Computed properties of Ag3BiO4 (P-43n)

Ag3BiO4 was modelled from Ag3AsO4 (R3c) by replacing As by Bi.

VASP relaxed the cell in r2SCAN, with PBE PAW potentials (O, Ag, Bi_d), a 520 eV cutoff, Gaussian smearing of 0.1 eV. A copy was also relaxed with PBEsol (VASP).

Computing times, on virtual CPUs of a shared Intel Xeon server
Method | k-points | One run
r2SCAN (VASP) | 5×5×5 | 4 min on 1 CPU
PBEsol (VASP) | 5×5×5 | 2.1 min on 1 CPU
r2SCAN+D4 (VASP) | 5×5×5 | 5.7 min on 1 CPU
HSE06 (VASP) | 3×3×3 | 7.3 min on 16 CPUs
HSEsol (VASP) | 3×3×3 | 7.2 min on 16 CPUs
One run is the wall time to compute the 16-atom cell from scratch, at fixed geometry with those k-points, plus any analysis of its bands, orbitals and charges, which differs between methods.

A machine-learned potential finds that this structure, once disturbed, distorts and gains at least 13 meV per atom. The density of states is a broadened average over interpolated bands, and can be 20% or more from the value at the Fermi level itself.

The crystal is cubic (P-43n). Its primitive cell in POSCAR format:
Ag3BiO4
1.0
4.3379 2.5045 -3.5418
0 -5.0089 -3.5418
-4.3379 2.5045 -3.5418
O Bi Ag
8 2 6
Direct
0.4635 0.4635 0.4635
0.9635 0.9635 0.9635
0.4635 0.0203 0.0203
0.0203 0.4635 0.0203
0.0203 0.0203 0.4635
0.5203 0.5203 0.9635
0.5203 0.9635 0.5203
0.9635 0.5203 0.5203
0.2419 0.2419 0.2419
0.7419 0.7419 0.7419
0.9919 0.2419 0.7419
0.7419 0.9919 0.2419
0.2419 0.7419 0.9919
0.2419 0.7419 0.4919
0.7419 0.4919 0.2419
0.4919 0.2419 0.7419

Formation energy (eV/atom): r2SCAN gives −0.462, PBEsol gives −0.439
Volume per atom (Å³): r2SCAN gives 14.43, PBEsol gives 14.06
Bulk modulus (GPa): r2SCAN gives 117, PBEsol gives 122
Density of states within 0.4 eV of E_F (states/eV per atom): r2SCAN gives 0.45, PBEsol gives 0.42

It has no band gap in r2SCAN, and the states at the Fermi level are mainly Ag d and O p. In Quantum ESPRESSO, PBEsol gives a formation energy of −0.391 eV/atom (while in VASP it gives −0.439 eV/atom). The machine-learned potential MACE-MPA-0 disagrees on the bulk modulus, giving 81 GPa.

At 0 K, PBEsol finds it unstable, with imaginary vibration at the zone centre (down to 42i cm⁻¹).